Zr2Ti2S7Se (Cm)

This crystal was built from Zr2Sn2S7Se (Cm; itself made from SnS2 by substitution) by replacing Sn by Ti.

Method
The geometry is from r2SCAN (VASP, 500 eV cutoff) under symmetry constraints. Single-point runs followed with the hybrid HSE06 (VASP). Values from PBEsol (VASP) and the machine-learned potential MACE-MPA-0 follow a separate relaxation.

Computing times, on virtual CPUs of a shared Intel Xeon server
Method | k-points | One run
r2SCAN (VASP) | 5×5×5 | 2.7 min on 8 CPUs
PBEsol (VASP) | 5×5×5 | 4.1 min on 2 CPUs
HSE06 (VASP) | 3×3×3 | 7.9 min on 16 CPUs
MACE-MPA-0 | n/a | under 1 s on 1 CPU
One run is the wall time to compute the 12-atom cell from scratch, at fixed geometry with those k-points, plus any analysis of its bands, orbitals and charges, which differs between methods.

The formation energy's elemental references include the S8 molecule.

Structure
data_Zr2Ti2S7Se
_symmetry_space_group_name_H-M 'Cm'
_symmetry_Int_Tables_number 8
_cell_length_a 12.309
_cell_length_b 7.438
_cell_length_c 7.035
_cell_angle_alpha 90
_cell_angle_beta 124.23
_cell_angle_gamma 90
loop_
_atom_site_label
_atom_site_fract_x
_atom_site_fract_y
_atom_site_fract_z
S1 0.3836 0 0.1334
S2 0.1257 0.2712 0.6313
S3 0.8657 0 0.6144
S4 0.1252 0.2701 0.1307
S5 0.8696 0 0.114
Se1 0.3751 0 0.6441
Zr1 0.3756 0.2527 0.3673
Ti1 0.6233 0 0.8648
Ti2 0.6296 0 0.3707

Zr has 5 S at 2.53 to 2.58 and 1 Se at 2.71 Å.

Properties
Method | Band gap (eV) | Formation energy (eV/atom) | Volume per atom (Å³) | Bulk modulus (GPa)
r2SCAN | 0.26 | −1.608 | 22.19 | n/a
HSE06 | 0.65 | n/a | n/a | n/a
PBEsol | 0.00 | −1.411 | 20.97 | n/a
MACE-MPA-0 | n/a | −1.349 | 22.46 | 44

The r2SCAN gap is so narrow that the bands may be crossed or inverted.

Stability
At 0 K, MACE-MPA-0 finds no imaginary vibration at the zone centre.